Relaxed structures: Ca2RuGa3

Films of Ca2RuGa3 with (10-10) faces were cut to different thicknesses. Each has the bulk's composition, and bare surfaces. Indices refer to the conventional cell of the ordered crystal (P63/mmc). The in-plane lattice was held at the bulk's, and all atoms relaxed.

Ca2RuGa3 (P63/mmc), relaxed in PBEsol:
{"group": "P6_3/mmc", "cell": {"a": 5.482, "c": 8.615}, "sites": [["Ca", "4f", "1/3", "2/3", 0.051], ["Ga", "6h", 0.1608, 0.3215, 0.75], ["Ru", "2a", 0, 0, 0]]}

The (10-10) surface of Ca2RuGa3 (P63/mmc), 4.7 Å film, relaxed in r2SCAN:
12
Lattice="5.5328 0 0 0 8.6667 0 0 0 16.1655" pbc="T T F"
Ca 0 0.286 6.42
Ca 0 4.048 6.42
Ga 2.766 2.167 6.456
Ga 1.395 6.5 7.551
Ga 4.138 6.5 7.551
Ru 2.766 0 8.083
Ru 2.766 4.333 8.083
Ga 1.395 2.167 8.614
Ga 4.138 2.167 8.614
Ca 0 4.619 9.745
Ga 2.766 6.5 9.71
Ca 0 8.381 9.745

The (10-10) surface of Ca2RuGa3 (P63/mmc), 4.7 Å film, relaxed in PBEsol:
12
Lattice="5.4824 0 0 0 8.6148 0 0 0 16.1655" pbc="T T F"
Ca 0 0.304 6.441
Ca 0 4.003 6.441
Ga 2.741 2.154 6.469
Ga 1.372 6.461 7.524
Ga 4.11 6.461 7.524
Ru 2.741 0 8.083
Ru 2.741 4.307 8.083
Ga 1.372 2.154 8.642
Ga 4.11 2.154 8.642
Ca 0 4.612 9.725
Ga 2.741 6.461 9.696
Ca 0 8.31 9.725

The (10-10) surface of Ca2RuGa3 (P63/mmc), 9.5 Å film, relaxed in r2SCAN:
24
Lattice="5.5328 0 0 0 8.6667 0 0 0 20.9137" pbc="T T F"
Ca 0 0.332 6.502
Ca 0 4.002 6.502
Ga 2.766 2.167 6.622
Ga 1.483 6.5 7.384
Ga 4.05 6.5 7.384
Ru 2.766 4.345 8.058
Ru 2.766 8.655 8.058
Ga 1.417 2.167 8.829
Ga 4.116 2.167 8.829
Ca 0 4.773 9.69
Ga 2.766 6.5 9.665
Ca 0 8.227 9.69
Ca 2.766 0.439 11.223
Ga 0 2.167 11.249
Ca 2.766 3.894 11.223
Ga 1.349 6.5 12.085
Ga 4.184 6.5 12.085
Ru 0 0.011 12.856
Ru 0 4.322 12.856
Ga 1.284 2.167 13.53
Ga 4.249 2.167 13.53
Ga 0 6.5 14.292
Ca 2.766 4.665 14.412
Ca 2.766 8.335 14.412

The (10-10) surface of Ca2RuGa3 (P63/mmc), 9.5 Å film, relaxed in PBEsol:
24
Lattice="5.4824 0 0 0 8.6148 0 0 0 20.9137" pbc="T T F"
Ca 0 0.343 6.532
Ca 0 3.964 6.532
Ga 2.741 2.154 6.627
Ga 1.452 6.461 7.394
Ga 4.031 6.461 7.394
Ru 2.741 4.316 8.077
Ru 2.741 8.606 8.077
Ga 1.397 2.154 8.842
Ga 4.085 2.154 8.842
Ca 0 4.746 9.694
Ga 2.741 6.461 9.67
Ca 0 8.176 9.694
Ca 2.741 0.439 11.219
Ga 0 2.154 11.244
Ca 2.741 3.869 11.219
Ga 1.344 6.461 12.071
Ga 4.138 6.461 12.071
Ru 0 0.009 12.837
Ru 0 4.298 12.837
Ga 1.29 2.154 13.52
Ga 4.193 2.154 13.52
Ga 0 6.461 14.287
Ca 2.741 4.651 14.382
Ca 2.741 8.271 14.382

The (10-10) surface of Ca2RuGa3 (P63/mmc), 14.2 Å film, relaxed in r2SCAN:
36
Lattice="5.5328 0 0 0 8.6667 0 0 0 25.662" pbc="T T F"
Ca 0 0.335 6.47
Ca 0 3.999 6.47
Ga 2.766 2.167 6.601
Ga 1.478 6.5 7.356
Ga 4.055 6.5 7.356
Ru 2.766 4.347 8.029
Ru 2.766 8.653 8.029
Ga 1.42 2.167 8.812
Ga 4.112 2.167 8.812
Ga 2.766 6.5 9.633
Ca 0 4.759 9.669
Ca 0 8.241 9.669
Ca 2.766 0.45 11.242
Ca 2.766 3.884 11.242
Ga 0 2.167 11.296
Ga 1.327 6.5 12.069
Ga 4.206 6.5 12.069
Ru 0 0 12.831
Ru 0 4.333 12.831
Ga 1.327 2.167 13.593
Ga 4.206 2.167 13.593
Ca 2.766 4.783 14.42
Ga 0 6.5 14.366
Ca 2.766 8.217 14.42
Ca 0 0.426 15.992
Ga 2.766 2.167 16.029
Ca 0 3.907 15.992
Ga 1.42 6.5 16.85
Ga 4.112 6.5 16.85
Ru 2.766 0.014 17.633
Ru 2.766 4.32 17.633
Ga 1.478 2.167 18.306
Ga 4.055 2.167 18.306
Ga 2.766 6.5 19.061
Ca 0 4.668 19.192
Ca 0 8.332 19.192

The (10-10) surface of Ca2RuGa3 (P63/mmc), 14.2 Å film, relaxed in PBEsol:
36
Lattice="5.4824 0 0 0 8.6148 0 0 0 25.662" pbc="T T F"
Ca 0 0.347 6.526
Ca 0 3.961 6.526
Ga 2.741 2.154 6.633
Ga 1.448 6.461 7.39
Ga 4.035 6.461 7.39
Ru 2.741 4.319 8.069
Ru 2.741 8.603 8.069
Ga 1.398 2.154 8.852
Ga 4.084 2.154 8.852
Ca 0 4.737 9.697
Ga 2.741 6.461 9.666
Ca 0 8.185 9.697
Ca 2.741 0.45 11.254
Ga 0 2.154 11.299
Ca 2.741 3.858 11.254
Ga 1.326 6.461 12.072
Ga 4.157 6.461 12.072
Ru 0 0 12.831
Ru 0 4.307 12.831
Ga 1.326 2.154 13.59
Ga 4.157 2.154 13.59
Ca 2.741 4.757 14.408
Ga 0 6.461 14.363
Ca 2.741 8.165 14.408
Ca 0 0.43 15.965
Ga 2.741 2.154 15.996
Ca 0 3.877 15.965
Ga 1.398 6.461 16.81
Ga 4.084 6.461 16.81
Ru 2.741 0.012 17.592
Ru 2.741 4.295 17.592
Ga 1.448 2.154 18.272
Ga 4.035 2.154 18.272
Ga 2.741 6.461 19.029
Ca 0 4.654 19.136
Ca 0 8.268 19.136
